GaAlB2N4 (P3m1)

The starting structure is that of BN (P-6m2), with 1/4 of the B replaced by Ga and 1/4 of the B replaced by Al in one ordered arrangement.

How was it computed?
We optimised the atoms and lattice with plane-wave rev-vdW-DF2 in VASP, keeping the symmetry.

Computing times, on virtual CPUs of a shared server
Method | k-points | One run
rev-vdW-DF2 (VASP) | 14×14×3 | 2 min on 1 CPU
r2SCAN (VASP) | 14×14×3 | 5 min on 1 CPU
One run is the wall time to compute the 8-atom cell from scratch, at fixed geometry with those k-points, plus any analysis of its bands, orbitals and charges, which differs between methods.

A machine-learned potential finds that this structure, once disturbed, distorts and gains at least 445 meV per atom. The density of states is a broadened average over interpolated bands, and can be 20% or more from the value at the Fermi level itself.

Where are the atoms?
The crystal is trigonal (P3m1). Its primitive cell in POSCAR format:
GaAlB2N4
1.0
2.7513 0 0
-1.3757 2.3827 0
0 0 12.8746
B N Al Ga
2 4 1 1
Direct
0 0 0.0012
0.3333 0.6667 0.7732
0.3333 0.6667 0.9973
0.6667 0.3333 0.2178
0.3333 0.6667 0.4474
0.6667 0.3333 0.7693
0 0 0.5056
0.3333 0.6667 0.2882

What does the calculation predict?
Property | rev-vdW-DF2
Formation energy (eV/atom) | −0.298
Volume per atom (Å³) | 10.55
Density of states at E_F (states/eV per atom) | 0.17

It has no band gap in rev-vdW-DF2, and the states at the Fermi level are mainly N p.